Relaxed structures: CoNiSi4

Hydrostatic pressure was applied to CoNiSi4. The atoms and the lattice relaxed at each pressure.

CoNiSi4 (P4/mmm), at 1.5 GPa, relaxed in PBEsol (VASP):
{"group": "P4/mmm", "cell": {"a": 3.765, "c": 5.31}, "sites": [["Co", "1a", 0, 0, 0], ["Ni", "1d", 0.5, 0.5, 0.5], ["Si", "4i", 0, 0.5, 0.246]]}

CoNiSi4 (P4/mmm), at 3 GPa, relaxed in PBEsol (VASP):
{"group": "P4/mmm", "cell": {"a": 3.754, "c": 5.298}, "sites": [["Co", "1a", 0, 0, 0], ["Ni", "1d", 0.5, 0.5, 0.5], ["Si", "4i", 0, 0.5, 0.246]]}

CoNiSi4 (P4/mmm), at 6 GPa, relaxed in PBEsol (VASP):
{"group": "P4/mmm", "cell": {"a": 3.736, "c": 5.273}, "sites": [["Co", "1a", 0, 0, 0], ["Ni", "1d", 0.5, 0.5, 0.5], ["Si", "4i", 0, 0.5, 0.2461]]}
